Relaxed structures: ScInN2

In ScInN2, one N atom in 24 (site 2 of 8) was replaced by C, O or S. All runs used one cell of 48 atoms, in which the atoms and the lattice relaxed.

ScInN2 (R3m), relaxed in r2SCAN:
{"group": "R3m", "cell": {"a": 3.246, "c": 63.073}, "sites": [["In", "3a", 0, 0, 0.1238], ["In", "3a", 0, 0, 0.3743], ["In", "3a", 0, 0, 0.5002], ["In", "3a", 0, 0, 0.8765], ["N", "3a", 0, 0, 0.0627], ["N", "3a", 0, 0, 0.1883], ["N", "3a", 0, 0, 0.3125], ["N", "3a", 0, 0, 0.4355], ["N", "3a", 0, 0, 0.5647], ["N", "3a", 0, 0, 0.686], ["N", "3a", 0, 0, 0.812], ["N", "3a", 0, 0, 0.9383], ["Sc", "3a", 0, 0, 0.2511], ["Sc", "3a", 0, 0, 0.6254], ["Sc", "3a", 0, 0, 0.7491], ["Sc", "3a", 0, 0, 0.9996]]}

ScInN2 (R3m), relaxed in PBEsol:
{"group": "R3m", "cell": {"a": 3.234, "c": 62.746}, "sites": [["In", "3a", 0, 0, 0.1236], ["In", "3a", 0, 0, 0.3742], ["In", "3a", 0, 0, 0.5002], ["In", "3a", 0, 0, 0.8767], ["N", "3a", 0, 0, 0.0626], ["N", "3a", 0, 0, 0.1885], ["N", "3a", 0, 0, 0.3124], ["N", "3a", 0, 0, 0.4352], ["N", "3a", 0, 0, 0.5651], ["N", "3a", 0, 0, 0.6858], ["N", "3a", 0, 0, 0.8119], ["N", "3a", 0, 0, 0.9384], ["Sc", "3a", 0, 0, 0.2513], ["Sc", "3a", 0, 0, 0.6254], ["Sc", "3a", 0, 0, 0.7489], ["Sc", "3a", 0, 0, 0.9996]]}

ScInN2 (R3m), relaxed in r2SCAN+D3(BJ)-ATM:
{"group": "R3m", "cell": {"a": 3.239, "c": 62.918}, "sites": [["In", "3a", 0, 0, 0.1238], ["In", "3a", 0, 0, 0.3743], ["In", "3a", 0, 0, 0.5001], ["In", "3a", 0, 0, 0.8765], ["N", "3a", 0, 0, 0.0626], ["N", "3a", 0, 0, 0.1883], ["N", "3a", 0, 0, 0.3125], ["N", "3a", 0, 0, 0.4355], ["N", "3a", 0, 0, 0.5648], ["N", "3a", 0, 0, 0.686], ["N", "3a", 0, 0, 0.812], ["N", "3a", 0, 0, 0.9383], ["Sc", "3a", 0, 0, 0.2511], ["Sc", "3a", 0, 0, 0.6254], ["Sc", "3a", 0, 0, 0.7491], ["Sc", "3a", 0, 0, 0.9996]]}

C substituting for N (site 2 of 8) in ScInN2 (R3m), 1 in 24, relaxed in r2SCAN:
48
Lattice="-4.8784 -2.8166 0.0001 4.8784 -2.8166 -0.0001 1.6257 0.9386 21.056" pbc="T T T"
Sc -1.626 -2.817 0.012
Sc 1.626 -2.817 0.012
Sc 0 0 0.023
N -3.248 -1.875 1.288
N 0 -1.883 1.288
N 3.248 -1.875 1.288
Sc 0 -3.739 2.599
Sc -1.641 -0.947 2.599
Sc 1.641 -0.947 2.599
N -1.626 -2.817 3.895
N 1.626 -2.817 3.895
C 0 0 3.887
Sc -3.241 -1.871 5.201
Sc 0 -1.891 5.201
Sc 3.241 -1.871 5.201
N 0 -3.754 6.465
N -1.628 -0.94 6.465
N 1.627 -0.94 6.465
In -1.627 -2.817 7.82
In 1.626 -2.817 7.819
In 0 0 7.808
N -3.254 -1.878 9.177
N 0 -1.877 9.176
N 3.253 -1.878 9.176
In 0 -3.756 10.527
In -1.626 -0.939 10.527
In 1.625 -0.939 10.527
N -1.626 -2.817 11.885
N 1.626 -2.817 11.885
N 0 0 11.886
In -3.252 -1.878 13.235
In 0 -1.878 13.235
In 3.252 -1.878 13.235
N 0 -3.756 14.602
N -1.626 -0.939 14.602
N 1.626 -0.939 14.602
Sc -1.626 -2.817 15.847
Sc 1.626 -2.817 15.847
Sc 0 0 15.847
N -3.253 -1.878 17.092
N 0 -1.878 17.093
N 3.252 -1.878 17.093
In 0 -3.756 18.459
In -1.627 -0.939 18.459
In 1.626 -0.938 18.459
N -1.628 -2.816 19.82
N 1.626 -2.818 19.82
N 0.001 0.001 19.82

C substituting for N (site 2 of 8) in ScInN2 (R3m), 1 in 24, relaxed in PBEsol:
48
Lattice="-4.8587 -2.8052 0.0001 4.8588 -2.8053 0 1.6193 0.9349 20.9357" pbc="T T T"
Sc -1.619 -2.805 0.018
Sc 1.62 -2.805 0.018
Sc 0 0 0.029
N -3.235 -1.868 1.283
N 0 -1.875 1.283
N 3.235 -1.868 1.283
Sc 0 -3.722 2.581
Sc -1.635 -0.944 2.581
Sc 1.635 -0.944 2.581
N -1.62 -2.805 3.865
N 1.62 -2.805 3.865
C 0 0 3.855
Sc -3.227 -1.863 5.158
Sc 0 -1.884 5.158
Sc 3.227 -1.863 5.158
N 0 -3.74 6.4
N -1.621 -0.936 6.4
N 1.62 -0.936 6.4
In 0 0 7.745
In -1.62 -2.805 7.757
In 1.619 -2.806 7.757
N -3.241 -1.871 9.113
N -0.001 -1.87 9.113
N 3.239 -1.871 9.113
In 0 -3.741 10.464
In -1.619 -0.935 10.464
In 1.619 -0.935 10.464
N -1.62 -2.805 11.823
N 1.62 -2.805 11.823
N 0 0 11.824
In -3.239 -1.87 13.175
In 0 -1.87 13.174
In 3.239 -1.87 13.174
N 0 -3.74 14.541
N -1.62 -0.935 14.541
N 1.619 -0.935 14.541
Sc -1.62 -2.805 15.767
Sc 1.619 -2.805 15.767
Sc 0 0 15.767
N -3.239 -1.87 16.99
N 0 -1.87 16.991
N 3.239 -1.87 16.991
In 0 -3.741 18.362
In -1.62 -0.935 18.362
In 1.619 -0.935 18.362
N -1.621 -2.805 19.724
N 1.619 -2.807 19.724
N 0.001 0.001 19.724

C substituting for N (site 2 of 8) in ScInN2 (R3m), 1 in 24, relaxed in r2SCAN+D3(BJ)-ATM:
48
Lattice="-4.8666 -2.8098 0.0003 4.8665 -2.8094 -0.0001 1.6213 0.936 21.0057" pbc="T T T"
Sc -1.622 -2.81 0.012
Sc 1.622 -2.81 0.012
Sc 0 0 0.022
N -3.24 -1.871 1.285
N 0 -1.878 1.285
N 3.24 -1.871 1.285
Sc 0 -3.729 2.593
Sc -1.637 -0.945 2.593
Sc 1.637 -0.945 2.593
N -1.623 -2.81 3.887
N 1.622 -2.81 3.887
C 0 0 3.878
Sc -3.233 -1.867 5.187
Sc 0 -1.887 5.187
Sc 3.232 -1.866 5.187
N -0.001 -3.745 6.447
N -1.624 -0.937 6.447
N 1.623 -0.937 6.447
In -1.623 -2.81 7.8
In 1.622 -2.81 7.8
In 0 0 7.789
N -3.246 -1.874 9.152
N -0.001 -1.873 9.152
N 3.244 -1.874 9.152
In -0.001 -3.747 10.502
In -1.622 -0.937 10.502
In 1.621 -0.936 10.502
N -1.623 -2.81 11.859
N 1.622 -2.81 11.858
N 0 0 11.859
In -3.245 -1.873 13.206
In -0.001 -1.874 13.205
In 3.244 -1.873 13.205
N -0.001 -3.746 14.568
N -1.623 -0.937 14.568
N 1.622 -0.937 14.568
Sc -1.623 -2.81 15.81
Sc 1.621 -2.81 15.81
Sc -0.001 0 15.81
N -3.245 -1.874 17.052
N -0.001 -1.873 17.053
N 3.244 -1.873 17.053
In 0 -3.747 18.414
In -1.623 -0.937 18.414
In 1.621 -0.936 18.414
N -1.624 -2.809 19.773
N 1.621 -2.811 19.773
N 0 0 19.773

O substituting for N (site 2 of 8) in ScInN2 (R3m), 1 in 24, relaxed in r2SCAN:
48
Lattice="-4.8663 -2.8096 0 4.8663 -2.8096 0 1.6221 0.9365 21.0319" pbc="T T T"
Sc -1.622 -2.809 0.023
Sc 1.622 -2.809 0.023
Sc 0 0 0.043
N -3.246 -1.874 1.336
N 0 -1.871 1.336
N 3.246 -1.874 1.336
Sc 0 -3.71 2.578
Sc -1.654 -0.955 2.578
Sc 1.654 -0.955 2.578
N -1.622 -2.809 3.906
N 1.622 -2.809 3.906
O 0 0 3.905
Sc -3.204 -1.85 5.189
Sc 0 -1.919 5.189
Sc 3.204 -1.85 5.189
N 0 -3.748 6.414
N -1.62 -0.935 6.414
N 1.62 -0.935 6.414
In -1.622 -2.809 7.804
In 1.622 -2.809 7.804
In 0 0 7.793
N -3.244 -1.873 9.141
N 0 -1.873 9.141
N 3.245 -1.873 9.141
In 0 -3.747 10.513
In -1.622 -0.936 10.513
In 1.622 -0.936 10.513
N -1.622 -2.81 11.856
N 1.622 -2.81 11.856
N 0 0 11.856
In -3.244 -1.873 13.224
In 0 -1.873 13.224
In 3.244 -1.873 13.224
N 0 -3.746 14.579
N -1.622 -0.937 14.579
N 1.622 -0.937 14.579
Sc -1.622 -2.81 15.838
Sc 1.622 -2.809 15.838
Sc 0 0 15.838
N -3.244 -1.873 17.076
N 0 -1.873 17.075
N 3.244 -1.873 17.075
In 0.001 -3.747 18.452
In -1.623 -0.937 18.452
In 1.622 -0.935 18.452
N -1.622 -2.81 19.809
N 1.622 -2.809 19.809
N -0.001 0 19.809

O substituting for N (site 2 of 8) in ScInN2 (R3m), 1 in 24, relaxed in PBEsol:
48
Lattice="-4.8468 -2.7983 -0.0001 4.8469 -2.7985 0 1.6158 0.9329 20.9173" pbc="T T T"
Sc -1.615 -2.798 0.028
Sc 1.616 -2.798 0.028
Sc 0 0 0.048
N -3.233 -1.867 1.328
N 0 -1.864 1.328
N 3.233 -1.867 1.328
Sc 0 -3.697 2.562
Sc -1.645 -0.95 2.562
Sc 1.646 -0.95 2.562
N -1.615 -2.798 3.877
N 1.616 -2.798 3.877
O 0 0 3.875
Sc 0 -1.91 5.147
Sc -3.193 -1.843 5.147
Sc 3.193 -1.843 5.147
N 0 -3.733 6.354
N -1.613 -0.931 6.354
N 1.614 -0.931 6.354
In -1.615 -2.798 7.745
In 1.616 -2.798 7.745
In 0 0 7.735
N -3.231 -1.865 9.082
N 0.001 -1.865 9.082
N 3.232 -1.865 9.082
In 0 -3.732 10.454
In -1.615 -0.932 10.454
In 1.615 -0.933 10.454
N -1.616 -2.799 11.798
N 1.615 -2.799 11.798
N 0 0 11.798
In -3.231 -1.866 13.165
In 0 -1.866 13.165
In 3.231 -1.866 13.165
N 0 -3.731 14.521
N -1.616 -0.933 14.521
N 1.616 -0.933 14.521
Sc -1.615 -2.799 15.76
Sc 1.616 -2.798 15.76
Sc 0 0 15.76
N -3.231 -1.866 16.978
N 0 -1.866 16.978
N 3.231 -1.866 16.978
In 0.001 -3.732 18.357
In -1.617 -0.933 18.357
In 1.616 -0.932 18.357
N -1.615 -2.799 19.72
N 1.616 -2.798 19.72
N 0 0 19.72

S substituting for N (site 2 of 8) in ScInN2 (R3m), 1 in 24, relaxed in r2SCAN:
48
Lattice="-4.9045 -2.8316 0 4.9045 -2.8316 0 1.6349 0.9439 21.1654" pbc="T T T"
Sc 0 0 0.006
N -3.273 -1.89 1.257
N 0 -1.884 1.257
N 3.273 -1.89 1.257
Sc 0 -3.633 2.512
Sc -1.758 -1.015 2.512
Sc 1.758 -1.015 2.512
N -1.635 -2.832 3.933
N 1.635 -2.832 3.933
S 0 0 3.921
Sc 0 -2.049 5.307
Sc -3.13 -1.807 5.307
Sc 3.13 -1.807 5.307
N 0 -3.781 6.543
N -1.63 -0.941 6.543
N 1.63 -0.941 6.543
In -1.635 -2.831 7.941
In 1.635 -2.831 7.941
In 0 0 7.873
N -3.271 -1.889 9.255
N 0 -1.885 9.255
N 3.272 -1.889 9.255
In 0 -3.78 10.62
In -1.631 -0.942 10.62
In 1.631 -0.942 10.62
N -1.635 -2.832 11.958
N 1.635 -2.832 11.958
N 0 0 11.961
In -3.269 -1.887 13.321
In 0 -1.889 13.32
In 3.269 -1.887 13.32
N 0 -3.776 14.671
N -1.635 -0.944 14.671
N 1.635 -0.944 14.671
Sc -1.634 -2.832 15.924
Sc 1.635 -2.831 15.924
Sc -0.001 -0.001 15.923
N -3.27 -1.888 17.156
N 0 -1.888 17.157
N 3.269 -1.888 17.157
In 0.004 -3.778 18.528
In -1.639 -0.946 18.528
In 1.635 -0.939 18.528
N -1.635 -2.832 19.879
N 1.635 -2.831 19.879
N 0 0 19.879
Sc 0 -1.888 21.106
Sc 3.27 -1.888 21.106

S substituting for N (site 2 of 8) in ScInN2 (R3m), 1 in 24, relaxed in PBEsol:
48
Lattice="-4.8843 -2.82 -0.0001 4.8844 -2.8201 0 1.6284 0.9401 21.0403" pbc="T T T"
Sc 0 0 0.011
N -3.262 -1.883 1.25
N 0 -1.874 1.25
N 3.262 -1.883 1.25
Sc 0 -3.621 2.496
Sc -1.748 -1.009 2.496
Sc 1.749 -1.009 2.496
N -1.628 -2.82 3.9
N 1.628 -2.82 3.9
S 0 0 3.893
Sc 0 -2.037 5.262
Sc -3.12 -1.801 5.262
Sc 3.121 -1.801 5.262
N 0 -3.768 6.478
N -1.62 -0.935 6.478
N 1.621 -0.936 6.478
In 0 0 7.811
In -1.628 -2.82 7.877
In 1.629 -2.82 7.877
N -3.258 -1.881 9.19
N 0.001 -1.877 9.19
N 3.259 -1.881 9.19
In 0 -3.764 10.555
In -1.625 -0.938 10.555
In 1.625 -0.938 10.555
N -1.629 -2.82 11.893
N 1.628 -2.82 11.893
N 0 0 11.896
In -3.256 -1.88 13.255
In 0 -1.881 13.255
In 3.256 -1.88 13.255
N 0 -3.76 14.606
N -1.628 -0.94 14.606
N 1.628 -0.94 14.606
Sc -1.627 -2.821 15.839
Sc 1.628 -2.819 15.839
Sc -0.001 -0.001 15.838
N -3.256 -1.88 17.05
N 0 -1.88 17.051
N 3.256 -1.88 17.051
In 0.004 -3.762 18.424
In -1.632 -0.942 18.424
In 1.628 -0.936 18.424
N -1.628 -2.82 19.782
N 1.628 -2.82 19.782
N 0 0 19.782
Sc 0 -1.88 20.988
Sc 3.257 -1.88 20.988
